Computed properties of Ba4YLu3O10 (C2)

This crystal was built from Ba2Lu2O5 (Ima2) by replacing 25% of the Lu by Y in an ordered pattern.

The DFT code relaxed the cell in HSE06, with the DFT code's soft PAW datasets, plane waves to 420 eV, Gaussian smearing of 0.02 eV, and energies, forces and stresses corrected to twice the k-points along each axis by r2SCAN's change. A copy was also relaxed with r2SCAN, the hybrid B3LYP+SOC and the machine-learned potential MACE-MPA-0.

Computing times, on virtual CPUs of a shared AMD EPYC server
Method | k-points | One run
HSE06 | 3×3×3 | 1.7 min on 2 CPUs
r2SCAN | 4×4×4 | 2.8 min on 1 CPU
r2SCAN+D3(BJ)-ATM | 4×4×4 | 78 s on 1 CPU
B3LYP+SOC | 3×3×3 | 4.2 min on 16 CPUs
MACE-MPA-0 | n/a | under 1 s on 1 CPU
One run is the wall time to compute the 18-atom cell from scratch, at fixed geometry with those k-points, plus any analysis of its bands, orbitals and charges, which differs between methods. Semilocal runs correct the energies, forces and stresses of HSE06 and B3LYP+SOC for a coarse k-mesh, and a single run's time leaves them out.

B3LYP is a global hybrid with parameters that were fitted to molecules. The HSE06 k-mesh is coarse, which can put its gap about 0.05 eV off.

Monoclinic, C2 (No. 5), with a = 17.699 Å, b = 6.176 Å, c = 6.365 Å, β = 111.1°
O 4c (0.2498, 0.133, 0.109), 4c (0.4876, 0.255, 0.244), 4c (0.0122, 0.252, 0.765), 4c (0.1398, 0.532, 0.210), 4c (0.1377, 0.029, 0.570)
Ba 4c (0.1074, 0.998, 0.134), 4c (0.1073, 0.499, 0.583)
Y 2a (0, 0.506, 0)
Lu 2b (0, 0.006, 1/2), 4c (0.2507, 0.467, 0.181)

Ba has 7 O at 2.64 to 2.96 Å; Y has 6 O at 2.23 to 2.36 Å.

At 0 K, HSE06 finds no imaginary vibration at the zone centre.

Property | Method and value
Band gap (eV) | HSE06 gives 4.02, r2SCAN gives 2.86, B3LYP+SOC gives 4.30
Formation energy (eV/atom) | HSE06 gives −3.188, r2SCAN gives −3.374, MACE-MPA-0 gives −3.269
Volume per atom (Å³) | HSE06 gives 18.03, r2SCAN gives 18.02, B3LYP+SOC gives 18.58, MACE-MPA-0 gives 18.46
Bulk modulus (GPa) | MACE-MPA-0 gives 91
Harmonic-mean electron mass (m_e) | r2SCAN gives 0.529
Shear modulus (GPa) | MACE-MPA-0 gives 41

In HSE06 the gap is direct.